Relaxed structures: Ba2Ag2CTe

In Ba2Ag2CTe, every Ba atom was replaced by Sr or Pb. Each began in the structure of Ba2Ag2CTe, and the atoms and the lattice relaxed within its symmetry.

Pb2Ag2CTe (P-6m2), held on the lattice of Ba2Ag2CTe, relaxed in PBEsol (VASP):
{"group": "P-6m2", "cell": {"a": 4.495, "c": 9.052}, "sites": [["Ag", "1a", 0, 0, 0], ["Ag", "1d", "1/3", "2/3", 0.5], ["C", "1b", 0, 0, 0.5], ["Pb", "2i", "2/3", "1/3", 0.3142], ["Te", "1c", "1/3", "2/3", 0]]}
